Computed properties of TiNb3C2N2 (R3m)

The starting structure is that of NbN (Fm-3m), with 1/4 of the Nb replaced by Ti and 1/2 of the N replaced by C in one ordered arrangement.

Method
PBEsol: plane-wave DFT (VASP), gave the structure
PET-OMat-S: machine-learned potential, relaxed for itself

Computing times, on virtual CPUs of a shared server
Method | k-points | One run
PBEsol (VASP) | 14×14×14 | 3.1 min on 6 CPUs
PET-OMat-S | n/a | under 1 s on 1 CPU
One run is the wall time to compute the 8-atom cell from scratch, at fixed geometry with those k-points, plus any analysis of its bands, orbitals and charges, which differs between methods.

The density of states is a broadened average over interpolated bands, and can be 20% or more from the value at the Fermi level itself. The formation energy's elemental references include diamond-cubic C. The k-mesh alone can make changes of about 3% in the density of states, so its trend here is hardly resolved.

Properties
Formation energy (eV/atom): PBEsol gives −1.090, PET-OMat-S gives −0.918
Volume per atom (Å³): PBEsol gives 10.52, PET-OMat-S gives 10.97
Bulk modulus (GPa): PET-OMat-S gives 275
Density of states at E_F (states/eV per atom): PBEsol gives 0.32

It has no band gap in PBEsol.

Stability
At 0 K, PET-OMat-S finds no imaginary vibration in a supercell of 32 atoms.

Structure
Trigonal, R3m (No. 160, hexagonal axes), with a = 3.098 Å, c = 30.379 Å
C 3a (0, 0, 0.2477), 3a (0, 0, 0.7507)
N 3a (0, 0, 0.9996), 3a (0, 0, 0.5013)
Ti 3a (0, 0, 0.8767)
Nb 3a (0, 0, 0.6220), 3a (0, 0, 0.1243), 3a (0, 0, 0.3776)